Computed properties of Co2PtIr (Cm)

Co2PtIr was derived from Co2PtNi (Cm; itself made from Ni by substitution) by replacing Ni by Ir.

How was it computed?
VASP relaxed the cell in PBEsol, with PBE PAW potentials (Co, Ir, Pt), a 500 eV cutoff, Gaussian smearing of 0.1 eV. That geometry also served for LAK (VASP). A copy was also relaxed with the machine-learned potential PET-OMat-S.

Computing times, on virtual CPUs of a shared Intel Xeon server
Method | k-points | One run
PBEsol (VASP) | 14×14×8 | 3.3 min on 6 CPUs
LAK (VASP) | 14×14×8 | 19 min on 6 CPUs
PET-OMat-S | n/a | under 1 s on 1 CPU
One run is the wall time to compute the 4-atom cell from scratch, at fixed geometry with those k-points, plus any analysis of its bands, orbitals and charges, which differs between methods.

The Fermi velocity is from interpolated bands, which at times puts it 10 to 20% too low. The density of states is a broadened average over interpolated bands, and can be 20% or more from the value at the Fermi level itself. Bulk Co2PtIr was computed with parallel spins. At its relaxed geometry under PBEsol, one antiparallel start ends about 80 meV per magnetic atom higher, and no other order was tried.

Where are the atoms?
The crystal is monoclinic (Cm). Its primitive cell in POSCAR format:
Co2PtIr
1.0
4.3449 -1.3198 -0.0381
4.3449 1.3198 -0.0381
-0.8299 0 4.3976
Co Ir Pt
2 1 1
Direct
0.0052 0.0052 0.003
0.7472 0.7472 0.2527
0.4954 0.4954 0.481
0.2521 0.2521 0.7633

What does the calculation predict?
Property | PBEsol | PET-OMat-S | LAK
Formation energy (eV/atom) | 0.030 | 0.015 | n/a
Spin moment per atom (μB) | 0.89 | n/a | 1.36
Volume per atom (Å³) | 12.59 | 13.08 | n/a
Bulk modulus (GPa) | n/a | 165 | n/a
Density of states at E_F (states/eV per atom) | 1.41 | n/a | 0.74
Mean Fermi velocity (10⁵ m/s) | 2.7 | n/a | 3.9

It has no band gap in PBEsol, and the states at the Fermi level are mainly Co d and Ir d.

What is known of its stability?
At 0 K, PET-OMat-S finds no imaginary vibration in a supercell of 32 atoms. In PBEsol it is unstable against its elements.